Computed properties of Sb3O4I (P4/mmm)

This crystal was built from Bi3O4Br (P4/mmm) by replacing Br by I, then replacing Bi by Sb.

Method
Our DFT code relaxed the cell in r2SCAN, with our DFT code's soft PAW datasets, plane waves to 500 eV, Gaussian smearing of 0.1 eV. That geometry also served for the hybrid HSE06 (our DFT code). A copy was also relaxed with PBEsol (our DFT code).

Computing times, on virtual CPUs of a shared AMD EPYC server
Method | k-points | One run
r2SCAN (our DFT code) | 10×10×4 | 56 s on 1 CPU
r2SCAN (VASP) | 10×10×4 | not given
PBEsol (our DFT code) | 10×10×4 | 27 s on 1 CPU
LAK (VASP) | 10×10×4 | not given
OFR2 (VASP) | 10×10×4 | not given
r2SCANh (VASP) | 6×6×2 | not given
HSE06 (our DFT code) | 10×10×4 | 37 s on 8 CPUs
One run is the wall time to compute the 8-atom cell from scratch, at fixed geometry with those k-points, plus any analysis of its bands, orbitals and charges, which differs between methods.

A machine-learned potential finds that this structure, once disturbed, distorts and gains at least 85 meV per atom. Spin-orbit coupling is left out of the properties listed below, though the crystal holds I and Sb. The formation energy's elemental references include the I2 molecule.

Properties
Band gap (eV): r2SCAN gives 1.10, HSE06 gives 1.51, PBEsol gives 0.75
Formation energy (eV/atom): r2SCAN gives −1.083, PBEsol gives −1.125
Volume per atom (Å³): r2SCAN gives 17.78, PBEsol gives 17.30
Bulk modulus (GPa): PBEsol gives 74
Harmonic-mean electron mass (m_e): r2SCAN gives 0.221, HSE06 gives 0.224, PBEsol gives 0.197
Harmonic-mean hole mass (m_e): r2SCAN gives 0.62, HSE06 gives 0.57, PBEsol gives 1.33

In r2SCAN the gap is indirect; the valence edge is mainly I p; the conduction edge is mainly Sb p.

Stability
At 0 K, PBEsol finds a vibration that is very soft or unstable.

Structure
{"space_group": "P4/mmm (No. 123)", "abc_angstrom": [3.853, 3.853, 9.582], "angles": [90, 90, 90], "sites": [["O", "4i", 0, 0.5, 0.1526], ["I", "1b", 0, 0, 0.5], ["Sb", "1a", 0, 0, 0], ["Sb", "2h", 0.5, 0.5, 0.2582]]}